Relaxed structures: La2SnS5

In La2SnS5, one Sn atom in 4 was replaced by Ga or Bi. All runs used one cell of 32 atoms, in which the atoms and the lattice relaxed.

La2SnS5 (Pbam), relaxed in PBE (VASP):
{"group": "Pbam", "cell": {"a": 7.944, "b": 11.364, "c": 4.045}, "sites": [["La", "4h", 0.0745, 0.3313, 0.5], ["S", "2c", 0, 0.5, 0], ["S", "4g", 0.1439, 0.7965, 0], ["S", "4h", 0.1901, 0.0691, 0.5], ["Sn", "2a", 0, 0, 0]]}

La2SnS5 (Pbam), relaxed in r2SCAN (VASP):
{"group": "Pbam", "cell": {"a": 7.973, "b": 11.341, "c": 4.02}, "sites": [["La", "4h", 0.0749, 0.3314, 0.5], ["S", "2c", 0, 0.5, 0], ["S", "4g", 0.1427, 0.7986, 0], ["S", "4h", 0.1867, 0.0695, 0.5], ["Sn", "2a", 0, 0, 0]]}

Ga substituting for Sn in La2SnS5 (Pbam), 1 in 4, relaxed in PBE (VASP):
{"group": "C2/m", "cell": {"a": 15.765, "b": 8.071, "c": 11.332, "beta": 90.58}, "sites": [["Ga", "2c", 0, 0, 0.5], ["La", "8j", 0.0381, 0.2489, 0.1715], ["La", "8j", 0.2094, 0.2485, 0.6677], ["S", "2a", 0, 0, 0], ["S", "2b", 0, 0.5, 0], ["S", "4i", 0.0673, 0, 0.6958], ["S", "4i", 0.0713, 0.5, 0.7058], ["S", "4i", 0.1797, 0.5, 0.2041], ["S", "4i", 0.1803, 0, 0.2044], ["S", "4i", 0.2497, 0, 0.4986], ["S", "8j", 0.0948, 0.2462, 0.4363], ["S", "8j", 0.1533, 0.2491, 0.9324], ["Sn", "2d", 0, 0.5, 0.5], ["Sn", "4i", 0.2497, 0.5, 0.9997]]}

Ga substituting for Sn in La2SnS5 (Pbam), 1 in 4, relaxed in r2SCAN (VASP):
{"group": "C2/m", "cell": {"a": 15.815, "b": 8.03, "c": 11.303, "beta": 90.69}, "sites": [["Ga", "2c", 0, 0, 0.5], ["La", "8j", 0.0382, 0.2489, 0.1717], ["La", "8j", 0.2091, 0.2485, 0.6679], ["S", "2a", 0, 0, 0], ["S", "2b", 0, 0.5, 0], ["S", "4i", 0.0668, 0, 0.6941], ["S", "4i", 0.0707, 0.5, 0.704], ["S", "4i", 0.1803, 0.5, 0.202], ["S", "4i", 0.1809, 0, 0.2024], ["S", "4i", 0.2498, 0, 0.4987], ["S", "8j", 0.0933, 0.2471, 0.436], ["S", "8j", 0.155, 0.2491, 0.9315], ["Sn", "2d", 0, 0.5, 0.5], ["Sn", "4i", 0.2497, 0.5, 0.9996]]}

Bi substituting for Sn in La2SnS5 (Pbam), 1 in 4, relaxed in PBE (VASP):
{"group": "C2/m", "cell": {"a": 15.739, "b": 8.183, "c": 11.458, "beta": 90.94}, "sites": [["Bi", "2c", 0, 0, 0.5], ["La", "8j", 0.0352, 0.2504, 0.8317], ["La", "8j", 0.2149, 0.2489, 0.3298], ["S", "2a", 0, 0, 0], ["S", "2b", 0, 0.5, 0], ["S", "4i", 0.0748, 0.5, 0.2974], ["S", "4i", 0.077, 0, 0.2854], ["S", "4i", 0.1769, 0, 0.7968], ["S", "4i", 0.1781, 0.5, 0.7989], ["S", "4i", 0.2426, 0, 0.5032], ["S", "8j", 0.097, 0.2662, 0.5767], ["S", "8j", 0.1543, 0.2517, 0.0656], ["Sn", "2d", 0, 0.5, 0.5], ["Sn", "4i", 0.2494, 0, 0]]}

Bi substituting for Sn in La2SnS5 (Pbam), 1 in 4, relaxed in r2SCAN (VASP):
{"group": "C2/m", "cell": {"a": 15.779, "b": 8.138, "c": 11.447, "beta": 91.0}, "sites": [["Bi", "2c", 0, 0, 0.5], ["La", "8j", 0.0344, 0.2506, 0.8318], ["La", "8j", 0.2159, 0.2491, 0.3293], ["S", "2a", 0, 0, 0], ["S", "2b", 0, 0.5, 0], ["S", "4i", 0.075, 0.5, 0.2997], ["S", "4i", 0.0771, 0, 0.2873], ["S", "4i", 0.1766, 0, 0.7993], ["S", "4i", 0.1782, 0.5, 0.8015], ["S", "4i", 0.2423, 0, 0.503], ["S", "8j", 0.0952, 0.2671, 0.5776], ["S", "8j", 0.1563, 0.252, 0.0667], ["Sn", "2d", 0, 0.5, 0.5], ["Sn", "4i", 0.2493, 0, 0.9999]]}
